Crystal record: RuCoNiAl (F-43m)

The starting structure is that of Co2NiAl (Fm-3m), with 1/2 of the Co replaced by Ru in one ordered arrangement.

The geometry is from PBE (VASP, 500 eV cutoff) under symmetry constraints. Single-point runs followed with r2SCAN (GPAW). Values from the machine-learned potential PET-OMat-S follow a separate relaxation.

Computing times, on virtual CPUs of a shared server
Method | k-points | One run
PBE (VASP) | 12×12×12 | not given
r2SCAN (GPAW) | 12×12×12 | 9.2 min on 6 CPUs
PET-OMat-S | n/a | under 1 s on 1 CPU
One run is the wall time to compute the 4-atom cell from scratch, at fixed geometry with those k-points, plus any analysis of its bands, orbitals and charges, which differs between methods.

The plasma energy is the unscreened one, from the bands' slopes on the Fermi surface, which was sampled on a fine grid of its own, and not on the k-mesh. It is not the plasmon's energy, which is shifted by transitions between bands. Among metals that have been measured, Drude fits to optical data mostly come within 10% of such values for simple and noble metals. They are up to about 40% lower for transition metals and their compounds, and lower still for strongly correlated ones. Bulk RuCoNiAl was computed with parallel spins. At its relaxed geometry under PBE, one antiparallel start ends about 25 meV per magnetic atom higher, and no other order was tried.

The crystal is cubic (F-43m). Its primitive cell in fractional coordinates:
a, b, c = 4.115, 4.115, 4.115 Å; α, β, γ = 60°, 60°, 60°
Al 0 0 0
Co 0.75 0.75 0.75
Ni 0.5 0.5 0.5
Ru 0.25 0.25 0.25

At 0 K, PET-OMat-S finds no imaginary vibration in a supercell of 32 atoms.

Method | Formation energy (eV/atom) | Spin moment per atom (μB) | Volume per atom (Å³) | Drude plasma energy (mean over directions), in eV
PBE | −0.170 | 0.51 | 12.31 | 3.24
PET-OMat-S | −0.173 | n/a | 12.33 | n/a
r2SCAN | n/a | 0.70 | n/a | n/a

It has no band gap in PBE, and the states at the Fermi level are mainly Co d, Ru d and Ni d.